Computed properties of AlMoC (P31m)

AlMoC was built from HfMoC (P31m; itself made from Ta2N by substitution) by replacing Hf by Al.

The geometry is from PBEsol (VASP, 520 eV cutoff) under symmetry constraints. Values from the machine-learned potential PET-MAD-S 1.6 follow a separate relaxation.

Computing times, on virtual CPUs of a shared server
Method | k-points | One run
PBEsol (VASP) | 7×7×7 | 1.9 min on 1 CPU
PET-MAD-S 1.6 | n/a | under 1 s on 1 CPU
One run is the wall time to compute the 9-atom cell from scratch, at fixed geometry with those k-points, plus any analysis of its bands, orbitals and charges, which differs between methods.

The density of states is a broadened average over interpolated bands, and can be 20% or more from the value at the Fermi level itself. The formation energy's elemental references include diamond-cubic C.

The crystal is trigonal (P31m). Its primitive cell in JSON:
{"lattice_angstrom": [[5.1655, 0.0, 0.0], [-2.5827, 4.4734, 0.0], [0.0, 0.0, 4.6079]], "species": ["C", "C", "C", "Mo", "Mo", "Mo", "Al", "Al", "Al"], "fractional": [[0.6667, 0.3333, 0.5052], [0.3333, 0.6667, 0.5052], [0.0, 0.0, 0.99], [0.3341, 0.3341, 0.2428], [0.0, 0.6659, 0.2428], [0.6659, 0.0, 0.2428], [0.6552, 0.6552, 0.757], [0.0, 0.3448, 0.757], [0.3448, 0.0, 0.757]]}

At 0 K, PET-MAD-S 1.6 finds no imaginary vibration in a supercell of 72 atoms.

Property | PBEsol | PET-MAD-S 1.6
Formation energy (eV/atom) | −0.004 | −0.014
Volume per atom (Å³) | 11.83 | 11.96
Bulk modulus (GPa) | n/a | 201
Density of states at E_F (states/eV per atom) | 0.65 | n/a

It has no band gap in PBEsol, and the states at the Fermi level are mainly Mo d.